Relaxed structures: Fe7Ni

Biaxial strain was applied to Fe7Ni in the (001) plane. Positive strain is tensile. Indices refer to the conventional cell of the ordered crystal (Pmmm). On the cubic axes of the simpler crystal in which Fe and Ni aren't told apart, (001) is of the type {110}. The atoms and the rest of the lattice relaxed, so that the only stress is the imposed one.

Fe7Ni (Pmmm), spin-polarized, relaxed in r2SCAN (our DFT code):
{"group": "Pmmm", "cell": {"a": 2.85, "b": 4.047, "c": 8.07}, "sites": [["Fe", "1b", 0.5, 0, 0], ["Fe", "1d", 0.5, 0, 0.5], ["Fe", "1g", 0, 0.5, 0.5], ["Fe", "2q", 0, 0, 0.2489], ["Fe", "2t", 0.5, 0.5, 0.2501], ["Ni", "1e", 0, 0.5, 0]]}

Fe7Ni (Pmmm), spin-polarized, relaxed in HSE06 (our DFT code):
{"group": "Pmmm", "cell": {"a": 2.913, "b": 4.121, "c": 8.146}, "sites": [["Fe", "1b", 0.5, 0, 0], ["Fe", "1d", 0.5, 0, 0.5], ["Fe", "1g", 0, 0.5, 0.5], ["Fe", "2q", 0, 0, 0.2511], ["Fe", "2t", 0.5, 0.5, 0.251], ["Ni", "1e", 0, 0.5, 0]]}

Fe7Ni (Pmmm), -0.75% biaxial strain in the (001) plane, spin-polarized, relaxed in r2SCAN (our DFT code):
{"group": "Pmmm", "cell": {"a": 2.83, "b": 4.015, "c": 8.118}, "sites": [["Fe", "1b", 0.5, 0, 0], ["Fe", "1d", 0.5, 0, 0.5], ["Fe", "1g", 0, 0.5, 0.5], ["Fe", "2q", 0, 0, 0.2488], ["Fe", "2t", 0.5, 0.5, 0.25], ["Ni", "1e", 0, 0.5, 0]]}

Fe7Ni (Pmmm), -0.75% biaxial strain in the (001) plane, spin-polarized, relaxed in PBEsol (VASP):
{"group": "Pmmm", "cell": {"a": 2.784, "b": 3.924, "c": 7.958}, "sites": [["Fe", "1b", 0.5, 0, 0], ["Fe", "1d", 0.5, 0, 0.5], ["Fe", "1g", 0, 0.5, 0.5], ["Fe", "2q", 0, 0, 0.2481], ["Fe", "2t", 0.5, 0.5, 0.2519], ["Ni", "1e", 0, 0.5, 0]]}

Fe7Ni (Pmmm), -0.75% biaxial strain in the (001) plane, spin-polarized, relaxed in HSE06 (our DFT code):
{"group": "Pmmm", "cell": {"a": 2.89, "b": 4.089, "c": 8.186}, "sites": [["Fe", "1b", 0.5, 0, 0], ["Fe", "1d", 0.5, 0, 0.5], ["Fe", "1g", 0, 0.5, 0.5], ["Fe", "2q", 0, 0, 0.2506], ["Fe", "2t", 0.5, 0.5, 0.251], ["Ni", "1e", 0, 0.5, 0]]}

Fe7Ni (Pmmm), -1.5% biaxial strain in the (001) plane, spin-polarized, relaxed in r2SCAN (our DFT code):
{"group": "Pmmm", "cell": {"a": 2.808, "b": 3.985, "c": 8.166}, "sites": [["Fe", "1b", 0.5, 0, 0], ["Fe", "1d", 0.5, 0, 0.5], ["Fe", "1g", 0, 0.5, 0.5], ["Fe", "2q", 0, 0, 0.2489], ["Fe", "2t", 0.5, 0.5, 0.25], ["Ni", "1e", 0, 0.5, 0]]}

Fe7Ni (Pmmm), -1.5% biaxial strain in the (001) plane, spin-polarized, relaxed in PBEsol (VASP):
{"group": "Pmmm", "cell": {"a": 2.763, "b": 3.894, "c": 8.001}, "sites": [["Fe", "1b", 0.5, 0, 0], ["Fe", "1d", 0.5, 0, 0.5], ["Fe", "1g", 0, 0.5, 0.5], ["Fe", "2q", 0, 0, 0.2479], ["Fe", "2t", 0.5, 0.5, 0.2521], ["Ni", "1e", 0, 0.5, 0]]}

Fe7Ni (Pmmm), -1.5% biaxial strain in the (001) plane, spin-polarized, relaxed in HSE06 (our DFT code):
{"group": "Pmmm", "cell": {"a": 2.868, "b": 4.058, "c": 8.346}, "sites": [["Fe", "1b", 0.5, 0, 0], ["Fe", "1d", 0.5, 0, 0.5], ["Fe", "1g", 0, 0.5, 0.5], ["Fe", "2q", 0, 0, 0.2485], ["Fe", "2t", 0.5, 0.5, 0.2467], ["Ni", "1e", 0, 0.5, 0]]}

Fe7Ni (Pmmm), -2.25% biaxial strain in the (001) plane, spin-polarized, relaxed in r2SCAN (our DFT code):
{"group": "Pmmm", "cell": {"a": 2.787, "b": 3.955, "c": 8.213}, "sites": [["Fe", "1b", 0.5, 0, 0], ["Fe", "1d", 0.5, 0, 0.5], ["Fe", "1g", 0, 0.5, 0.5], ["Fe", "2q", 0, 0, 0.249], ["Fe", "2t", 0.5, 0.5, 0.2501], ["Ni", "1e", 0, 0.5, 0]]}

Fe7Ni (Pmmm), -2.25% biaxial strain in the (001) plane, spin-polarized, relaxed in PBEsol (VASP):
{"group": "Pmmm", "cell": {"a": 2.742, "b": 3.864, "c": 8.042}, "sites": [["Fe", "1b", 0.5, 0, 0], ["Fe", "1d", 0.5, 0, 0.5], ["Fe", "1g", 0, 0.5, 0.5], ["Fe", "2q", 0, 0, 0.2477], ["Fe", "2t", 0.5, 0.5, 0.2523], ["Ni", "1e", 0, 0.5, 0]]}

Fe7Ni (Pmmm), -2.25% biaxial strain in the (001) plane, spin-polarized, relaxed in HSE06 (our DFT code):
{"group": "Pmmm", "cell": {"a": 2.846, "b": 4.027, "c": 8.376}, "sites": [["Fe", "1b", 0.5, 0, 0], ["Fe", "1d", 0.5, 0, 0.5], ["Fe", "1g", 0, 0.5, 0.5], ["Fe", "2q", 0, 0, 0.2487], ["Fe", "2t", 0.5, 0.5, 0.2469], ["Ni", "1e", 0, 0.5, 0]]}

Fe7Ni (Pmmm), -2.25% biaxial strain in the (001) plane, other dimensions held, spin-polarized, relaxed in r2SCAN (our DFT code):
{"group": "Pmmm", "cell": {"a": 2.787, "b": 3.955, "c": 8.07}, "sites": [["Fe", "1b", 0.5, 0, 0], ["Fe", "1d", 0.5, 0, 0.5], ["Fe", "1g", 0, 0.5, 0.5], ["Fe", "2q", 0, 0, 0.2488], ["Fe", "2t", 0.5, 0.5, 0.2501], ["Ni", "1e", 0, 0.5, 0]]}

Fe7Ni (Pmmm), -2.25% biaxial strain in the (001) plane, other dimensions held, spin-polarized, relaxed in PBEsol (VASP):
{"group": "Pmmm", "cell": {"a": 2.742, "b": 3.864, "c": 7.914}, "sites": [["Fe", "1b", 0.5, 0, 0], ["Fe", "1d", 0.5, 0, 0.5], ["Fe", "1g", 0, 0.5, 0.5], ["Fe", "2q", 0, 0, 0.2477], ["Fe", "2t", 0.5, 0.5, 0.2524], ["Ni", "1e", 0, 0.5, 0]]}

Fe7Ni (Pmmm), -2.25% biaxial strain in the (001) plane, other dimensions held, spin-polarized, relaxed in HSE06 (our DFT code):
{"group": "Pmmm", "cell": {"a": 2.846, "b": 4.027, "c": 8.149}, "sites": [["Fe", "1b", 0.5, 0, 0], ["Fe", "1d", 0.5, 0, 0.5], ["Fe", "1g", 0, 0.5, 0.5], ["Fe", "2q", 0, 0, 0.2492], ["Fe", "2t", 0.5, 0.5, 0.2481], ["Ni", "1e", 0, 0.5, 0]]}
